Relaxed structures: Mn3Ge

In Mn3Ge, one Mn atom in 24 (site 1 of 2) was replaced by Fe or Ni. All runs used one cell of 32 atoms, in which the atoms and the lattice relaxed.

Fe substituting for Mn (site 1 of 2) in Mn3Ge (I4/mmm), 1 in 24, spin-polarized, relaxed in PBEsol:
{"group": "I4/mmm", "cell": {"a": 7.326, "c": 13.99}, "sites": [["Fe", "2a", 0, 0, 0], ["Ge", "4d", 0, 0.5, 0.25], ["Ge", "4e", 0, 0, 0.2511], ["Ge", "8h", 0.2487, 0.2487, 0], ["Mn", "2b", 0, 0, 0.5], ["Mn", "4c", 0, 0.5, 0], ["Mn", "8f", 0.25, 0.25, 0.25], ["Mn", "16n", 0, 0.2482, 0.1252], ["Mn", "16n", 0, 0.2503, 0.3755]]}

Fe substituting for Mn (site 1 of 2) in Mn3Ge (I4/mmm), 1 in 24, spin-polarized, relaxed in r2SCAN (doubtful):
{"group": "I4/mmm", "cell": {"a": 7.481, "c": 14.651}, "sites": [["Fe", "2a", 0, 0, 0], ["Ge", "4d", 0, 0.5, 0.25], ["Ge", "4e", 0, 0, 0.2513], ["Ge", "8h", 0.2458, 0.2458, 0], ["Mn", "2b", 0, 0, 0.5], ["Mn", "4c", 0, 0.5, 0], ["Mn", "8f", 0.25, 0.25, 0.25], ["Mn", "16n", 0, 0.2478, 0.126], ["Mn", "16n", 0, 0.2499, 0.3757]]}

Ni substituting for Mn (site 1 of 2) in Mn3Ge (I4/mmm), 1 in 24, spin-polarized, relaxed in PBEsol:
{"group": "I4/mmm", "cell": {"a": 7.33, "c": 13.958}, "sites": [["Ge", "4d", 0, 0.5, 0.25], ["Ge", "4e", 0, 0, 0.2519], ["Ge", "8h", 0.2464, 0.2464, 0], ["Mn", "2b", 0, 0, 0.5], ["Mn", "4c", 0, 0.5, 0], ["Mn", "8f", 0.25, 0.25, 0.25], ["Mn", "16n", 0, 0.2476, 0.1258], ["Mn", "16n", 0, 0.25, 0.3762], ["Ni", "2a", 0, 0, 0]]}

Ni substituting for Mn (site 1 of 2) in Mn3Ge (I4/mmm), 1 in 24, spin-polarized, relaxed in r2SCAN (doubtful):
{"group": "I4/mmm", "cell": {"a": 7.496, "c": 14.677}, "sites": [["Ge", "4d", 0, 0.5, 0.25], ["Ge", "4e", 0, 0, 0.252], ["Ge", "8h", 0.2442, 0.2442, 0], ["Mn", "2b", 0, 0, 0.5], ["Mn", "4c", 0, 0.5, 0], ["Mn", "8f", 0.25, 0.25, 0.25], ["Mn", "16n", 0, 0.2492, 0.1253], ["Mn", "16n", 0, 0.2496, 0.3765], ["Ni", "2a", 0, 0, 0]]}
